MnRuPt3Ni3 (P4mm)

MnRuPt3Ni3 was built from MnFePd3Ni3 (P4mm; itself made from MnNi3 by substitution) by replacing Pd by Pt, then replacing Fe by Ru.

Method
Structure relaxed by PBE in the program Quantum ESPRESSO. Also run on that structure: PW91 (VASP) and all-electron PBEsol (FLEUR). Relaxed separately: the machine-learned potential MACE-MPA-0.

Computing times, on virtual CPUs of a shared server
Method | k-points | One run
PBE (Quantum ESPRESSO) | 9×9×5 | 3.2 min on 8 CPUs
PW91 (VASP) | 9×9×5 | not given
PBEsol (FLEUR) | 9×9×5 | not given
MACE-MPA-0 | n/a | under 1 s on 1 CPU
One run is the wall time to compute the 8-atom cell from scratch, at fixed geometry with those k-points, plus any analysis of its bands, orbitals and charges, which differs between methods.

The density of states is a broadened average over interpolated bands, and can be 20% or more from the value at the Fermi level itself. The formation energy's elemental references include antiferromagnetic fcc Mn. The spins were started parallel, and another order may lie lower.

Structure
The crystal is tetragonal (P4mm). Its primitive cell in extended XYZ format, in Å:
8
Lattice="3.8344 0 0 0 3.8344 0 0 0 7.3473" pbc="T T T"
Mn 0 0 0.119
Ru 0 0 3.536
Ni 0 1.917 1.789
Ni 1.917 1.917 0.11
Ni 1.917 0 1.789
Pt 0 1.917 5.585
Pt 1.917 1.917 3.528
Pt 1.917 0 5.585

Properties
Property | Method and value
Formation energy (eV/atom) | PBE gives −0.052, MACE-MPA-0 gives −0.068
Spin moment per atom (μB) | PBE gives 0.96, PW91 gives 0.83, PBEsol gives 0.87
Volume per atom (Å³) | PBE gives 13.50, MACE-MPA-0 gives 13.59
Bulk modulus (GPa) | MACE-MPA-0 gives 223
Density of states at E_F (states/eV per atom) | PBE gives 1.20, PW91 gives 1.41, PBEsol gives 1.36

It has no band gap in PBE, and the states at the Fermi level are mainly Ni d, Pt d and Ru d. Local-orbital PBE in the program CP2K has no result, as it didn't converge within the allowed steps.

Stability
At 0 K, MACE-MPA-0 finds no imaginary vibration in a supercell of 32 atoms.